Relaxed structures: Ti2GaN

Hydrostatic pressure was applied to Ti2GaN. The atoms and the lattice relaxed at each pressure.

Ti2GaN (R-3m), relaxed in optB86b-vdW (VASP):
{"group": "R-3m", "cell": {"a": 2.992, "c": 19.975}, "sites": [["Ga", "3a", 0, 0, 0], ["N", "3b", 0, 0, 0.5], ["Ti", "6c", 0, 0, 0.2246]]}

Ti2GaN (R-3m), relaxed in rev-vdW-DF2 (CP2K):
{"group": "R-3m", "cell": {"a": 3.001, "c": 20.025}, "sites": [["Ga", "3a", 0, 0, 0], ["N", "3b", 0, 0, 0.5], ["Ti", "6c", 0, 0, 0.2244]]}

Ti2GaN (R-3m), at 5 GPa, relaxed in r2SCAN (our DFT code):
{"group": "R-3m", "cell": {"a": 2.964, "c": 19.822}, "sites": [["Ga", "3a", 0, 0, 0], ["N", "3b", 0, 0, 0.5], ["Ti", "6c", 0, 0, 0.225]]}

Ti2GaN (R-3m), at 5 GPa, relaxed in PBEsol (our DFT code):
{"group": "R-3m", "cell": {"a": 2.945, "c": 19.718}, "sites": [["Ga", "3a", 0, 0, 0], ["N", "3b", 0, 0, 0.5], ["Ti", "6c", 0, 0, 0.2248]]}

Ti2GaN (R-3m), at 5 GPa, relaxed in optB86b-vdW (VASP):
{"group": "R-3m", "cell": {"a": 2.964, "c": 19.784}, "sites": [["Ga", "3a", 0, 0, 0], ["N", "3b", 0, 0, 0.5], ["Ti", "6c", 0, 0, 0.2251]]}

Ti2GaN (R-3m), at 5 GPa, relaxed in TM (VASP):
{"group": "R-3m", "cell": {"a": 2.958, "c": 19.827}, "sites": [["Ga", "3a", 0, 0, 0], ["N", "3b", 0, 0, 0.5], ["Ti", "6c", 0, 0, 0.2254]]}

Ti2GaN (R-3m), at 5 GPa, relaxed in HSE06 (our DFT code):
{"group": "R-3m", "cell": {"a": 2.947, "c": 19.878}, "sites": [["Ga", "3a", 0, 0, 0], ["N", "3b", 0, 0, 0.5], ["Ti", "6c", 0, 0, 0.2245]]}

Ti2GaN (R-3m), at 5 GPa, relaxed in rev-vdW-DF2 (CP2K):
{"group": "R-3m", "cell": {"a": 2.972, "c": 19.828}, "sites": [["Ga", "3a", 0, 0, 0], ["N", "3b", 0, 0, 0.5], ["Ti", "6c", 0, 0, 0.2249]]}

Ti2GaN (R-3m), at 10 GPa, relaxed in r2SCAN (our DFT code):
{"group": "R-3m", "cell": {"a": 2.939, "c": 19.66}, "sites": [["Ga", "3a", 0, 0, 0], ["N", "3b", 0, 0, 0.5], ["Ti", "6c", 0, 0, 0.2254]]}

Ti2GaN (R-3m), at 10 GPa, relaxed in PBEsol (our DFT code):
{"group": "R-3m", "cell": {"a": 2.92, "c": 19.556}, "sites": [["Ga", "3a", 0, 0, 0], ["N", "3b", 0, 0, 0.5], ["Ti", "6c", 0, 0, 0.2252]]}

Ti2GaN (R-3m), at 10 GPa, relaxed in optB86b-vdW (VASP):
{"group": "R-3m", "cell": {"a": 2.938, "c": 19.616}, "sites": [["Ga", "3a", 0, 0, 0], ["N", "3b", 0, 0, 0.5], ["Ti", "6c", 0, 0, 0.2256]]}

Ti2GaN (R-3m), at 10 GPa, relaxed in TM (VASP):
{"group": "R-3m", "cell": {"a": 2.935, "c": 19.684}, "sites": [["Ga", "3a", 0, 0, 0], ["N", "3b", 0, 0, 0.5], ["Ti", "6c", 0, 0, 0.2257]]}

Ti2GaN (R-3m), at 10 GPa, relaxed in HSE06 (our DFT code):
{"group": "R-3m", "cell": {"a": 2.924, "c": 19.706}, "sites": [["Ga", "3a", 0, 0, 0], ["N", "3b", 0, 0, 0.5], ["Ti", "6c", 0, 0, 0.2249]]}

Ti2GaN (R-3m), at 10 GPa, relaxed in rev-vdW-DF2 (CP2K):
{"group": "R-3m", "cell": {"a": 2.946, "c": 19.658}, "sites": [["Ga", "3a", 0, 0, 0], ["N", "3b", 0, 0, 0.5], ["Ti", "6c", 0, 0, 0.2254]]}

Ti2GaN (R-3m), at 20 GPa, relaxed in r2SCAN (our DFT code):
{"group": "R-3m", "cell": {"a": 2.897, "c": 19.382}, "sites": [["Ga", "3a", 0, 0, 0], ["N", "3b", 0, 0, 0.5], ["Ti", "6c", 0, 0, 0.2261]]}

Ti2GaN (R-3m), at 20 GPa, relaxed in PBEsol (our DFT code):
{"group": "R-3m", "cell": {"a": 2.878, "c": 19.279}, "sites": [["Ga", "3a", 0, 0, 0], ["N", "3b", 0, 0, 0.5], ["Ti", "6c", 0, 0, 0.2259]]}

Ti2GaN (R-3m), at 20 GPa, relaxed in optB86b-vdW (VASP):
{"group": "R-3m", "cell": {"a": 2.895, "c": 19.336}, "sites": [["Ga", "3a", 0, 0, 0], ["N", "3b", 0, 0, 0.5], ["Ti", "6c", 0, 0, 0.2263]]}

Ti2GaN (R-3m), at 20 GPa, relaxed in TM (VASP):
{"group": "R-3m", "cell": {"a": 2.89, "c": 19.43}, "sites": [["Ga", "3a", 0, 0, 0], ["N", "3b", 0, 0, 0.5], ["Ti", "6c", 0, 0, 0.2264]]}

Ti2GaN (R-3m), at 20 GPa, relaxed in HSE06 (our DFT code):
{"group": "R-3m", "cell": {"a": 2.883, "c": 19.419}, "sites": [["Ga", "3a", 0, 0, 0], ["N", "3b", 0, 0, 0.5], ["Ti", "6c", 0, 0, 0.2256]]}

Ti2GaN (R-3m), at 20 GPa, relaxed in rev-vdW-DF2 (CP2K):
{"group": "R-3m", "cell": {"a": 2.902, "c": 19.372}, "sites": [["Ga", "3a", 0, 0, 0], ["N", "3b", 0, 0, 0.5], ["Ti", "6c", 0, 0, 0.2261]]}
